Relaxed structures: RhCo4Pt3

Films of RhCo4Pt3 with (010) faces were cut to different thicknesses. Each has the bulk's composition, and bare surfaces. Indices refer to the conventional cell of the ordered crystal (C2/m). The in-plane lattice was held at the bulk's, and all atoms relaxed.

RhCo4Pt3 (C2/m), spin-polarized, relaxed in PBEsol:
{"group": "C2/m", "cell": {"a": 17.48, "b": 2.654, "c": 4.575, "beta": 104.73}, "sites": [["Co", "4i", 0.1306, 0.5, 0.2972], ["Co", "4i", 0.2471, 0, 0.2798], ["Pt", "2d", 0, 0.5, 0.5], ["Pt", "4i", 0.1341, 0, 0.8009], ["Rh", "2a", 0, 0, 0]]}

The (010) surface of RhCo4Pt3 (C2/m), 4.0 Å film, spin-polarized, relaxed in r2SCAN:
24
Lattice="17.0209 0.0045 0 -0.0384 4.6109 0 0 0 15.6563" pbc="T T F"
Pt 6.26 0.861 6.5
Pt -0.019 2.305 6.529
Pt 10.723 3.755 6.5
Co 14.801 0.84 6.633
Rh 8.491 2.308 6.551
Co 2.182 3.775 6.633
Co 12.664 2.184 6.703
Co 4.318 2.431 6.703
Rh 0 0 7.828
Pt 8.51 0.002 7.828
Co 12.768 0.031 7.828
Pt 2.238 1.483 7.828
Co 10.638 1.455 7.828
Pt 14.745 3.132 7.828
Co 6.345 3.161 7.828
Co 4.215 4.584 7.828
Co 14.801 0.84 9.023
Co 12.664 2.184 8.953
Co 4.318 2.431 8.953
Co 2.182 3.775 9.023
Pt -0.019 2.305 9.127
Rh 8.491 2.308 9.105
Pt 6.26 0.861 9.156
Pt 10.723 3.755 9.156

The (010) surface of RhCo4Pt3 (C2/m), 4.0 Å film, spin-polarized, relaxed in PBEsol:
24
Lattice="16.906 0.0078 0 -0.0372 4.575 0 0 0 15.6563" pbc="T T F"
Pt 6.214 0.894 6.506
Pt -0.019 2.287 6.513
Pt 10.655 3.689 6.506
Rh 8.434 2.291 6.591
Co 14.693 0.835 6.691
Co 12.612 2.171 6.704
Co 4.256 2.412 6.704
Co 2.176 3.748 6.691
Rh 0 0 7.828
Pt 8.453 0.004 7.828
Co 12.687 0.034 7.828
Co 10.629 1.407 7.828
Pt 2.214 1.461 7.828
Pt 14.655 3.122 7.828
Co 6.24 3.175 7.828
Co 4.182 4.549 7.828
Co 14.693 0.835 8.965
Co 12.612 2.171 8.952
Co 4.256 2.412 8.952
Co 2.176 3.748 8.965
Pt -0.019 2.287 9.143
Rh 8.434 2.291 9.065
Pt 6.214 0.894 9.15
Pt 10.655 3.689 9.15

The (010) surface of RhCo4Pt3 (C2/m), 5.3 Å film, spin-polarized, relaxed in r2SCAN:
32
Lattice="17.0209 0.0045 0 -0.0384 4.6109 0 0 0 16.9845" pbc="T T F"
Pt -0.019 2.305 6.404
Pt 6.247 0.867 6.586
Co 14.814 0.854 6.648
Rh 8.491 2.308 6.61
Pt 10.735 3.748 6.586
Co 2.169 3.761 6.648
Co 12.644 2.206 6.796
Co 4.339 2.41 6.796
Pt 2.212 1.493 7.625
Pt 14.771 3.123 7.625
Rh 0 0 7.732
Pt 8.51 0.002 7.776
Co 12.787 0.071 7.833
Co 4.196 4.544 7.833
Co 10.66 1.472 7.86
Co 6.323 3.144 7.86
Co 14.853 0.841 9.124
Co 2.13 3.775 9.124
Co 12.725 2.241 9.152
Pt -0.019 2.305 9.209
Co 4.257 2.375 9.152
Rh 8.491 2.308 9.253
Pt 6.279 0.815 9.36
Pt 10.703 3.801 9.36
Co 12.868 0.107 10.189
Co 4.114 4.509 10.189
Co 10.698 1.458 10.337
Co 6.284 3.158 10.337
Rh 0 0 10.374
Pt 2.244 1.441 10.399
Pt 14.739 3.175 10.399
Pt 8.51 0.002 10.581

The (010) surface of RhCo4Pt3 (C2/m), 5.3 Å film, spin-polarized, relaxed in PBEsol:
32
Lattice="16.906 0.0078 0 -0.0372 4.575 0 0 0 16.9845" pbc="T T F"
Pt 6.213 0.875 6.538
Pt -0.019 2.287 6.485
Pt 10.655 3.708 6.538
Rh 8.434 2.291 6.588
Co 14.679 0.866 6.783
Co 12.597 2.21 6.812
Co 4.272 2.372 6.812
Co 2.19 3.717 6.783
Pt 2.189 1.46 7.726
Pt 14.679 3.123 7.726
Rh 0 0 7.773
Pt 8.453 0.004 7.757
Co 12.685 0.069 7.812
Co 10.611 1.462 7.813
Co 6.258 3.121 7.813
Co 4.184 4.514 7.812
Co 14.73 0.837 9.172
Co 12.656 2.231 9.172
Pt -0.019 2.287 9.228
Rh 8.434 2.291 9.211
Co 4.213 2.352 9.172
Co 2.139 3.746 9.172
Pt 6.245 0.832 9.259
Pt 10.624 3.751 9.259
Co 12.744 0.089 10.173
Co 10.662 1.434 10.201
Co 6.207 3.149 10.201
Co 4.125 4.494 10.173
Rh 0 0 10.397
Pt 2.221 1.416 10.447
Pt 14.648 3.167 10.447
Pt 8.453 0.004 10.499

The (010) surface of RhCo4Pt3 (C2/m), 6.6 Å film, spin-polarized, relaxed in r2SCAN:
40
Lattice="17.0209 0.0045 0 -0.0384 4.6109 0 0 0 18.3126" pbc="T T F"
Pt 6.226 0.846 6.527
Pt -0.019 2.305 6.48
Pt 10.757 3.769 6.527
Rh 8.491 2.308 6.559
Co 14.812 0.844 6.678
Co 2.171 3.772 6.678
Co 12.643 2.192 6.797
Co 4.34 2.424 6.797
Rh 0 0 7.74
Pt 8.51 0.002 7.709
Pt 2.229 1.496 7.716
Pt 14.754 3.12 7.716
Co 12.809 0.096 7.898
Co 10.669 1.461 7.868
Co 6.314 3.155 7.868
Co 4.174 4.52 7.898
Pt 6.25 0.815 9.156
Co 14.808 0.761 9.156
Co 12.786 2.219 9.156
Pt -0.019 2.305 9.156
Rh 8.491 2.308 9.156
Co 4.197 2.397 9.156
Pt 10.733 3.8 9.156
Co 2.174 3.855 9.156
Co 12.809 0.096 10.414
Co 10.669 1.461 10.444
Co 6.314 3.155 10.444
Co 4.174 4.52 10.414
Rh 0 0 10.573
Pt 8.51 0.002 10.604
Pt 2.229 1.496 10.597
Pt 14.754 3.12 10.597
Co 12.643 2.192 11.516
Co 4.34 2.424 11.516
Co 14.812 0.844 11.635
Co 2.171 3.772 11.635
Pt 6.226 0.846 11.786
Pt -0.019 2.305 11.832
Rh 8.491 2.308 11.753
Pt 10.757 3.769 11.786

The (010) surface of RhCo4Pt3 (C2/m), 6.6 Å film, spin-polarized, relaxed in PBEsol:
40
Lattice="16.906 0.0078 0 -0.0372 4.575 0 0 0 18.3126" pbc="T T F"
Pt -0.019 2.287 6.501
Pt 6.188 0.87 6.56
Rh 8.434 2.291 6.584
Pt 10.681 3.713 6.56
Co 14.695 0.832 6.741
Co 2.174 3.751 6.741
Co 12.597 2.163 6.786
Co 4.272 2.42 6.786
Pt 8.453 0.004 7.735
Pt 2.21 1.481 7.741
Pt 14.659 3.102 7.741
Rh 0 0 7.766
Co 12.727 0.094 7.879
Co 10.627 1.45 7.865
Co 6.242 3.133 7.865
Co 4.142 4.488 7.879
Pt 6.216 0.796 9.156
Co 14.711 0.757 9.156
Co 12.66 2.187 9.156
Pt -0.019 2.287 9.156
Rh 8.434 2.291 9.156
Co 4.209 2.396 9.156
Co 2.158 3.826 9.156
Pt 10.653 3.787 9.156
Co 12.727 0.094 10.434
Co 10.627 1.45 10.448
Co 6.242 3.133 10.448
Co 4.142 4.488 10.434
Rh 0 0 10.547
Pt 8.453 0.004 10.578
Pt 2.21 1.481 10.571
Pt 14.659 3.102 10.571
Co 12.597 2.163 11.527
Co 4.272 2.42 11.527
Co 14.695 0.832 11.571
Co 2.174 3.751 11.571
Rh 8.434 2.291 11.729
Pt 6.188 0.87 11.753
Pt -0.019 2.287 11.812
Pt 10.681 3.713 11.753
